Relaxed structures: Ta6NiZn

In Ta6NiZn, every Ta atom was replaced by Ti, Zr, Nb or W. Each began in the structure of Ta6NiZn, and the atoms and the lattice relaxed within its symmetry.

W6NiZn (Pm-3), held on the lattice of Ta6NiZn, relaxed in PBEsol (GPAW):
{"group": "Pm-3", "cell": {"a": 5.079}, "sites": [["Ni", "1b", 0.5, 0.5, 0.5], ["W", "6f", 0, 0.5, 0.2503], ["Zn", "1a", 0, 0, 0]]}
